Relaxed structures: AgSn2GeAs4

One point defect at a time was put into AgSn2GeAs4: Ag vacancy; Ge-on-Sn antisite. The perfect cell has 32 atoms. Its lattice was held, and the atoms relaxed.

AgSn2GeAs4 (I-42m), relaxed in r2SCAN:
{"group": "I-42m", "cell": {"a": 6.134, "c": 11.619}, "sites": [["Ag", "2a", 0, 0, 0], ["As", "8i", 0.241, 0.241, 0.6138], ["Ge", "2b", 0, 0, 0.5], ["Sn", "4d", 0, 0.5, 0.25]]}

AgSn2GeAs4 (I-42m), relaxed in PBEsol:
{"group": "I-42m", "cell": {"a": 6.083, "c": 11.631}, "sites": [["Ag", "2a", 0, 0, 0], ["As", "8i", 0.2444, 0.2444, 0.6129], ["Ge", "2b", 0, 0, 0.5], ["Sn", "4d", 0, 0.5, 0.25]]}

A neutral Ag vacancy in AgSn2GeAs4 (I-42m), 32-atom cell, relaxed in r2SCAN:
{"group": "I-4m2", "cell": {"a": 8.674, "c": 23.238}, "sites": [["Ag", "2b", 0, 0, 0.5], ["Ag", "2c", 0, 0.5, 0.25], ["Ag", "2d", 0, 0.5, 0.75], ["As", "8i", 0, 0.2402, 0.8072], ["As", "8i", 0, 0.2429, 0.0494], ["As", "8i", 0, 0.2439, 0.3095], ["As", "8i", 0, 0.2611, 0.5565], ["Ge", "4e", 0, 0, 0.2519], ["Ge", "4f", 0, 0.5, 0.0027], ["Sn", "16j", 0.2435, 0.2476, 0.1223]]}

A neutral Ag vacancy in AgSn2GeAs4 (I-42m), 32-atom cell, relaxed in PBEsol:
{"group": "I-4m2", "cell": {"a": 8.603, "c": 23.263}, "sites": [["Ag", "2b", 0, 0, 0.5], ["Ag", "2c", 0, 0.5, 0.25], ["Ag", "2d", 0, 0.5, 0.75], ["As", "8i", 0, 0.2353, 0.0466], ["As", "8i", 0, 0.2427, 0.8065], ["As", "8i", 0, 0.2482, 0.31], ["As", "8i", 0, 0.2585, 0.5563], ["Ge", "4e", 0, 0, 0.2529], ["Ge", "4f", 0, 0.5, 0.0024], ["Sn", "16j", 0.2415, 0.2462, 0.1216]]}

A neutral Ge-on-Sn antisite in AgSn2GeAs4 (I-42m), 32-atom cell, relaxed in r2SCAN:
{"group": "I-4", "cell": {"a": 8.674, "c": 23.238}, "sites": [["Ag", "8g", 0.2442, 0.7516, 0.1232], ["As", "8g", 0.0069, 0.7517, 0.8172], ["As", "8g", 0.0088, 0.2518, 0.5685], ["As", "8g", 0.0096, 0.2359, 0.0634], ["As", "8g", 0.0106, 0.7454, 0.3205], ["Ge", "2a", 0, 0, 0], ["Ge", "8g", 0.2446, 0.7535, 0.8764], ["Sn", "2b", 0, 0, 0.5], ["Sn", "2c", 0, 0.5, 0.25], ["Sn", "2d", 0, 0.5, 0.75], ["Sn", "4e", 0, 0, 0.2531], ["Sn", "4f", 0, 0.5, 0.0011]]}

A neutral Ge-on-Sn antisite in AgSn2GeAs4 (I-42m), 32-atom cell, relaxed in PBEsol:
{"group": "I-4", "cell": {"a": 8.603, "c": 23.263}, "sites": [["Ag", "8g", 0.2445, 0.7521, 0.1233], ["As", "8g", 0.004, 0.7522, 0.8175], ["As", "8g", 0.0055, 0.2517, 0.5689], ["As", "8g", 0.0062, 0.2361, 0.0638], ["As", "8g", 0.007, 0.7454, 0.3211], ["Ge", "2a", 0, 0, 0], ["Ge", "8g", 0.245, 0.7535, 0.8764], ["Sn", "2b", 0, 0, 0.5], ["Sn", "2c", 0, 0.5, 0.25], ["Sn", "2d", 0, 0.5, 0.75], ["Sn", "4e", 0, 0, 0.2533], ["Sn", "4f", 0, 0.5, 0.0009]]}
